Relaxed structures: CrFeB4

In CrFeB4, one Fe atom in 4 was replaced by Mn, Co or Ni. All runs used one cell of 24 atoms, in which the atoms and the lattice relaxed.

Mn substituting for Fe in CrFeB4 (P-6m2), 1 in 4, spin-polarized, relaxed in PBEsol (Quantum ESPRESSO):
{"group": "P-6m2", "cell": {"a": 5.54, "c": 6.955}, "sites": [["B", "2g", 0, 0, 0.2038], ["B", "2h", "1/3", "2/3", 0.3057], ["B", "6n", 0.3328, 0.1664, 0.3059], ["B", "6n", 0.5002, 0.0005, 0.2033], ["Cr", "1c", "1/3", "2/3", 0], ["Cr", "3j", 0.3353, 0.1676, 0], ["Fe", "3k", 0.0007, 0.5003, 0.5], ["Mn", "1b", 0, 0, 0.5]]}

Co substituting for Fe in CrFeB4 (P-6m2), 1 in 4, relaxed in PBEsol (Quantum ESPRESSO):
{"group": "P-6m2", "cell": {"a": 5.562, "c": 6.902}, "sites": [["B", "2g", 0, 0, 0.2029], ["B", "2h", "1/3", "2/3", 0.3067], ["B", "6n", 0.0008, 0.5004, 0.2028], ["B", "6n", 0.3353, 0.1676, 0.306], ["Co", "1b", 0, 0, 0.5], ["Cr", "1c", "1/3", "2/3", 0], ["Cr", "3j", 0.3309, 0.1655, 0], ["Fe", "3k", 0.5001, 0.0002, 0.5]]}

Ni substituting for Fe in CrFeB4 (P-6m2), 1 in 4, relaxed in PBEsol (Quantum ESPRESSO):
{"group": "P-6m2", "cell": {"a": 5.58, "c": 6.897}, "sites": [["B", "2g", 0, 0, 0.2014], ["B", "2h", "1/3", "2/3", 0.3069], ["B", "6n", 0.0017, 0.5009, 0.2029], ["B", "6n", 0.3375, 0.1687, 0.3044], ["Cr", "1c", "1/3", "2/3", 0], ["Cr", "3j", 0.3285, 0.1642, 0], ["Fe", "3k", 0.5, 0, 0.5], ["Ni", "1b", 0, 0, 0.5]]}
